Crystal record: SnPF (Cmmm)

SnPF was derived from TiPF (Cmmm; itself made from TiO2 by substitution) by replacing Ti by Sn.

The DFT code relaxed the cell in LDA, with the DFT code's soft PAW datasets, plane waves to 420 eV, Gaussian smearing of 0.1 eV.

Computing times, on virtual CPUs of a shared Intel Xeon (Granite Rapids) server
Method | k-points | One run
LDA | 7×7×14 | 75 s on 1 CPU
r2SCAN | 7×7×14 | 2.1 min on 1 CPU
One run is the wall time to compute the 6-atom cell from scratch, at fixed geometry with those k-points, plus any analysis of its bands, orbitals and charges, which differs between methods.

The cell's proportions changed by 69% as it relaxed. A machine-learned potential finds that this structure, once disturbed, distorts and gains at least 222 meV per atom. The density of states is a broadened average over interpolated bands, and can be 20% or more from the value at the Fermi level itself. The formation energy's elemental references include orthorhombic P.

The crystal is orthorhombic (Cmmm). Its primitive cell in POSCAR format:
SnPF
1.0
4.1756 -3.3969 0
4.1756 3.3969 0
0 0 4.0221
F P Sn
2 2 2
Direct
0.3211 0.6789 0.5
0.6789 0.3211 0.5
0.8072 0.8072 0
0.1928 0.1928 0
0.5 0.5 0
0 0 0.5

Method | Formation energy (eV/atom) | Volume per atom (Å³) | Density of states at E_F (states/eV per atom)
LDA | −0.842 | 19.02 | 0.31

It has no band gap in LDA. The machine-learned potential SevenNet-0 has no result, as its cell changes shape by over a third as it relaxes.